Relaxed structures: TlAg2I3

In TlAg2I3, one I atom in 12 (2-fold site) was replaced by Cl, Se or Te. All runs used one cell of 24 atoms, in which the atoms and the lattice relaxed.

Cl substituting for I (2-fold site) in TlAg2I3 (Cmcm), 1 in 12, relaxed in PBEsol:
24
Lattice="-5.2643 -7.0361 5.6262 5.2168 -7.0008 5.6262 -5.2168 7.0008 5.6262" pbc="T T T"
Ag -2.041 0.081 2.799
I -2.077 -4.98 4.22
I 2.052 -4.948 4.22
I -0.02 -1.545 4.22
Cl -2.897 1.989 4.22
Ag 3.266 -7.005 5.624
Ag -2.041 0.081 5.64
I -5.226 -5.416 7.048
Tl -0.11 -3.741 6.979
I -3.216 -2.004 6.99
Tl -5.327 3.26 7.086
Ag -3.253 -7.023 8.441
Ag -1.951 -0.004 8.441
Tl -0.045 -10.244 9.846
I -1.767 -5.16 9.846
Tl -5.596 -3.305 9.846
I 0.007 -1.64 9.846
Ag -3.253 -7.023 11.25
Ag -8.489 -0.049 11.251
I -5.226 -5.416 12.644
I -7.345 -2.143 12.644
I -2.128 -9.144 12.674
I -3.216 -2.004 12.701
Ag -3.272 -7.05 14.067

Se substituting for I (2-fold site) in TlAg2I3 (Cmcm), 1 in 12, spin-polarized, relaxed in PBEsol:
24
Lattice="-5.172 -7.0656 5.6293 5.1719 -7.0654 5.6293 -5.1719 7.0654 5.6293" pbc="T T T"
Ag -2.338 0.12 2.81
I -1.934 -5.004 4.222
I 2.153 -4.93 4.222
I -0.084 -1.502 4.222
Se -3.395 1.93 4.222
Ag -3.175 -7.036 5.634
Ag 3.288 -7.024 5.641
Ag -2.338 0.12 5.634
Tl 0.177 -3.793 7.013
I -5.145 -5.415 7.09
I -3.029 -2.089 7.093
Tl -4.995 3.273 7.06
Ag -1.884 0.041 8.432
Ag -3.264 -7.043 8.453
Tl 0.267 -10.263 9.851
I -1.483 -5.403 9.851
Tl -6.121 -3.542 9.851
I 0.069 -1.621 9.851
Ag -3.264 -7.043 11.25
I -1.937 -9.076 12.643
I -5.145 -5.415 12.613
I -3.029 -2.089 12.609
I -7.109 -2.011 12.689
Ag -3.175 -7.036 14.069

Te substituting for I (2-fold site) in TlAg2I3 (Cmcm), 1 in 12, spin-polarized, relaxed in PBEsol:
24
Lattice="-5.1239 -7.0842 5.6155 5.2174 -7.1517 5.6155 -5.2174 7.1517 5.6155" pbc="T T T"
Ag -2.306 0.057 2.807
I -1.941 -5.024 4.212
I 2.149 -5.005 4.212
I -0.091 -1.548 4.212
Te -3.338 2.09 4.212
Ag -3.152 -7.074 5.621
Ag 3.281 -7.106 5.626
Ag -2.306 0.057 5.616
Tl 0.204 -3.806 6.978
I -5.128 -5.457 7.092
I -3.078 -2.117 7.115
Tl -5.014 3.346 7.061
Ag -3.217 -7.101 8.429
Ag -1.936 0.046 8.413
Tl 0.265 -10.408 9.827
I -1.517 -5.377 9.827
Tl -5.55 -3.264 9.827
I 0.02 -1.608 9.827
Ag -3.217 -7.101 11.226
I -3.078 -2.117 12.539
I -1.911 -9.133 12.632
I -5.128 -5.457 12.562
I -7.128 -1.982 12.638
Ag -3.152 -7.074 14.033
